Relaxed structures: ScHf5N6

One point defect at a time was put into ScHf5N6: N vacancy (site 1 of 2); Sc-on-Hf antisite (site 2 of 3); Hf vacancy (site 3 of 3). The perfect cell has 36 atoms. Its lattice was held, and the atoms relaxed.

A neutral N vacancy (site 1 of 2) in ScHf5N6 (C2/m), 36-atom cell, relaxed in r2SCAN:
35
Lattice="-0.9309 -4.7899 -5.217 -0.9309 4.7899 -5.217 7.3706 0 -5.2254" pbc="T T T"
Sc 5.497 0 -15.635
Hf 1.856 0 -13.05
N -0.012 0 -11.742
Hf 3.696 -3.177 -10.45
Sc 3.641 0 -10.424
Hf 3.696 3.177 -10.45
N 1.831 -3.198 -9.123
N 4.59 -1.601 -9.13
N 1.821 0 -9.133
N 4.59 1.601 -9.13
N 1.831 3.198 -9.123
Hf 5.51 -3.185 -7.858
Hf 5.528 0 -7.862
Hf 5.51 3.185 -7.858
Hf 2.756 -1.587 -7.827
Hf -0.029 0 -7.814
Hf 2.756 1.587 -7.827
N 3.665 -3.185 -6.528
N 0.932 -1.612 -6.531
N 6.448 -1.567 -6.536
N 3.679 0 -6.516
N 0.932 1.612 -6.531
N 6.448 1.567 -6.536
N 3.665 3.185 -6.528
Hf 1.833 -3.185 -5.217
Hf -0.912 -1.623 -5.195
Sc 1.817 0 -5.215
Hf -0.912 1.623 -5.195
Hf 1.833 3.185 -5.217
N 5.507 0 -3.952
N 0.008 -3.181 -3.926
N 0.017 0 -3.9
N 0.008 3.181 -3.926
Hf 0.893 -1.592 -2.602
Hf 0.893 1.592 -2.602

A neutral N vacancy (site 1 of 2) in ScHf5N6 (C2/m), 36-atom cell, relaxed in PBEsol:
35
Lattice="-0.926 -4.7636 -5.1878 -0.926 4.7636 -5.1878 7.3301 0 -5.1959" pbc="T T T"
Sc 5.466 0 -15.557
Hf 1.835 0 -12.979
N 2.732 -1.586 -11.676
N -0.016 0 -11.67
N 2.732 1.586 -11.676
Hf 3.668 -3.169 -10.386
Hf 3.668 3.169 -10.386
Sc 3.603 0 -10.343
N 1.819 -3.18 -9.075
N 4.569 -1.587 -9.085
N 1.815 0 -9.084
N 4.569 1.587 -9.085
N 1.819 3.18 -9.075
Hf 5.465 -3.152 -7.82
Hf 2.742 -1.583 -7.777
Hf 0.002 0 -7.801
Hf 5.5 0 -7.809
Hf 2.742 1.583 -7.777
Hf 5.465 3.152 -7.82
N 0.913 -1.589 -6.496
N 6.414 -1.578 -6.497
N 3.654 0 -6.481
N 0.913 1.589 -6.496
N 6.414 1.578 -6.497
Hf 1.823 -3.163 -5.197
Hf -0.899 -1.628 -5.156
Sc 1.812 0 -5.185
Hf -0.899 1.628 -5.156
Hf 1.823 3.163 -5.197
N -0.001 -3.172 -3.895
N 0.007 0 -3.897
N 5.494 0 -3.912
N -0.001 3.172 -3.895
Hf 0.897 -1.576 -2.592
Hf 0.897 1.576 -2.592

A neutral Sc-on-Hf antisite (site 2 of 3) in ScHf5N6 (C2/m), 36-atom cell, relaxed in r2SCAN:
36
Lattice="-0.9309 -4.7899 -5.217 -0.9309 4.7899 -5.217 7.3706 0 -5.2254" pbc="T T T"
Hf 4.591 -1.578 -13.049
Hf 4.591 1.568 -13.049
N 5.513 0.003 -11.738
Sc 3.663 -0.008 -10.441
Hf 0.905 1.585 -10.437
Hf 3.672 3.198 -10.431
N 1.838 -3.196 -9.114
N 4.601 -1.598 -9.124
N 1.827 0.008 -9.133
N -0.937 1.6 -9.123
N 4.595 1.597 -9.131
N 1.827 3.191 -9.13
Hf 2.744 -1.572 -7.834
Hf -0.017 -0.017 -7.839
Hf 5.522 0.011 -7.832
Hf 2.758 1.588 -7.814
Hf 2.759 4.773 -7.818
N 0.914 -4.782 -6.523
N 3.678 -3.19 -6.533
N 0.914 -1.599 -6.527
N 6.442 -1.598 -6.541
N 3.677 -0.006 -6.518
N 0.904 1.594 -6.542
N 6.448 1.597 -6.534
N 3.681 3.192 -6.525
Hf -0.93 -1.592 -5.226
Sc 1.836 0.012 -5.22
Hf -0.921 1.599 -5.211
Hf 4.593 1.599 -5.228
Sc 1.836 3.194 -5.22
Sc -0.922 4.782 -5.216
N -0.004 -0.006 -3.922
N 5.53 0.003 -3.927
N -0.008 3.192 -3.914
Hf 0.929 -1.572 -2.605
Hf 0.915 1.588 -2.625

A neutral Sc-on-Hf antisite (site 2 of 3) in ScHf5N6 (C2/m), 36-atom cell, relaxed in PBEsol:
36
Lattice="-0.926 -4.7636 -5.1878 -0.926 4.7636 -5.1878 7.3301 0 -5.1959" pbc="T T T"
Hf 4.565 -1.57 -12.976
Hf 4.565 1.564 -12.976
N 2.734 -1.588 -11.675
N 5.481 0 -11.672
Sc 3.643 -0.007 -10.381
Hf 0.9 1.577 -10.378
Hf 3.651 3.179 -10.375
N 1.824 -3.178 -9.069
N 4.573 -1.587 -9.077
N 1.818 0.005 -9.085
N -0.933 1.588 -9.074
N 4.569 1.587 -9.08
Hf 2.73 -1.566 -7.79
Hf -0.016 -0.014 -7.795
Hf 5.491 0.007 -7.788
Hf 2.74 1.58 -7.772
Hf 2.742 4.75 -7.774
N 0.908 -4.759 -6.484
N 3.659 -3.176 -6.494
N 0.909 -1.587 -6.49
N 6.409 -1.587 -6.5
N 3.654 -0.003 -6.481
N 0.902 1.585 -6.5
N 6.413 1.587 -6.497
Hf -0.925 -1.585 -5.194
Sc 1.826 0.011 -5.19
Hf -0.917 1.591 -5.185
Hf 4.569 1.591 -5.196
Sc 1.826 3.176 -5.19
Sc -0.917 4.757 -5.188
N 2.744 -1.587 -3.891
N -0.002 -0.003 -3.9
N 5.501 0 -3.905
N -0.008 3.176 -3.894
Hf 0.922 -1.566 -2.591
Hf 0.912 1.58 -2.609

A neutral Hf vacancy (site 3 of 3) in ScHf5N6 (C2/m), 36-atom cell, relaxed in r2SCAN:
35
Lattice="-0.9309 -4.7899 -5.217 -0.9309 4.7899 -5.217 7.3706 0 -5.2254" pbc="T T T"
Hf 4.664 -1.608 -13.079
Hf 4.596 1.577 -13.076
N 5.521 0.01 -11.745
N 2.754 1.599 -11.742
Sc 3.672 -0.022 -10.44
Hf 0.879 -1.644 -10.332
N 1.921 -3.187 -9.146
N 4.603 -1.607 -9.13
N 1.824 0.01 -9.134
N 4.591 1.599 -9.137
N 1.826 3.189 -9.113
Hf 5.579 0.04 -7.852
Hf 2.697 -4.75 -7.81
Hf 2.681 -1.608 -7.801
Hf -0.013 -0.066 -7.827
Hf 2.749 1.577 -7.803
N 6.45 -1.601 -6.549
N 0.951 -1.536 -6.472
N 3.685 0.001 -6.524
N 0.905 1.607 -6.53
N 6.355 1.603 -6.516
N 3.673 3.183 -6.533
N 0.975 4.71 -6.47
Hf 1.796 -3.197 -5.261
Hf -0.905 -1.644 -5.322
Hf 4.603 -1.581 -5.223
Hf -0.891 1.593 -5.176
Hf 4.603 1.595 -5.223
Sc 1.82 0.051 -5.135
N -0.07 -0.08 -3.966
N -0.045 3.254 -3.965
N 0.001 -3.183 -3.906
N 5.522 0.001 -3.921
Hf 0.918 -1.508 -2.61
Sc 0.016 0.051 -0.085

A neutral Hf vacancy (site 3 of 3) in ScHf5N6 (C2/m), 36-atom cell, relaxed in PBEsol:
35
Lattice="-0.926 -4.7636 -5.1878 -0.926 4.7636 -5.1878 7.3301 0 -5.1959" pbc="T T T"
Hf 4.629 -1.599 -13.001
Hf 4.57 1.571 -12.999
N 5.489 0.006 -11.678
N 2.738 1.588 -11.675
Sc 3.652 -0.02 -10.381
Hf 0.878 -1.634 -10.283
N 1.899 -3.171 -9.091
N 4.576 -1.595 -9.081
N 1.815 0.006 -9.084
N 4.566 1.588 -9.087
N 1.813 3.174 -9.067
Hf 2.686 -4.728 -7.768
Hf 2.675 -1.599 -7.761
Hf -0.013 -0.058 -7.783
Hf 5.544 0.035 -7.806
Hf 2.734 1.571 -7.763
N 6.417 -1.59 -6.508
N 3.66 0 -6.486
N 0.901 1.595 -6.491
N 6.331 1.593 -6.483
N 3.654 3.169 -6.493
N 0.942 -1.53 -6.441
N 0.962 4.693 -6.438
Hf -0.904 -1.634 -5.283
Hf 1.789 -3.179 -5.229
Hf 4.578 -1.574 -5.193
Hf 4.578 1.586 -5.193
Sc 1.812 0.047 -5.11
Hf -0.889 1.585 -5.149
N -0.001 -3.168 -3.888
N -0.062 -0.071 -3.94
N 5.496 0 -3.901
N -0.042 3.233 -3.938
Hf 0.913 -1.505 -2.595
Sc 0.014 0.047 -0.08
